Crystal record: Cs4TlNbBr12 (R-3m)

Cs4TlNbBr12 was built from Cs4InNbBr12 (R-3m; itself made from Cs2SnCl6 by substitution) by replacing In by Tl.

We optimised the atoms and lattice with plane-wave PBE in VASP, keeping the symmetry. We then ran the hybrid HSE06@PBE (GPAW) and SCAN (VASP) on the result. For comparison we relaxed it with the machine-learned potential SevenNet-l3i5.

Computing times, on virtual CPUs of a shared server
Method | k-points | One run
PBE (VASP) | 3×3×3 | not given
SCAN (VASP) | 3×3×3 | not given
HSE06@PBE (GPAW) | 2×2×2 | 7.3 min on 6 CPUs
SevenNet-l3i5 | n/a | under 1 s on 1 CPU
One run is the wall time to compute the 18-atom cell from scratch, at fixed geometry with those k-points, plus any analysis of its bands, orbitals and charges, which differs between methods.

Spin-orbit coupling is left out of the properties listed below, though the crystal holds Tl. The formation energy's elemental references include the Br2 molecule.

Trigonal, R-3m (No. 166, hexagonal axes), with a = 8.026 Å, c = 39.396 Å
Br 18h (0.3274, 0.1637, 0.0419), 18h (0.0339, 0.5169, 0.1294)
Nb 3b (0, 0, 1/2)
Tl 3a (0, 0, 0)
Cs 6c (0, 0, 0.3646), 6c (0, 0, 0.1130)

Nb has 6 Br at 2.55 Å; Tl has 6 Br at 2.81 Å.

Property | Method and value
Band gap (eV) | PBE gives 0.65, HSE06@PBE gives 2.02, SCAN gives 0.81
Formation energy (eV/atom) | PBE gives −1.347, SevenNet-l3i5 gives −1.344
Volume per atom (Å³) | PBE gives 40.70, SevenNet-l3i5 gives 41.16
Bulk modulus (GPa) | SevenNet-l3i5 gives 7

In PBE the gap is nearly direct; the valence edge is mainly Br p; the conduction edge is mainly Nb d. Local-orbital optB88-vdW in the program CP2K disagrees on the volume per atom, giving 35.82 Å³.

At 0 K, SevenNet-l3i5 finds no imaginary vibration in a supercell of 72 atoms.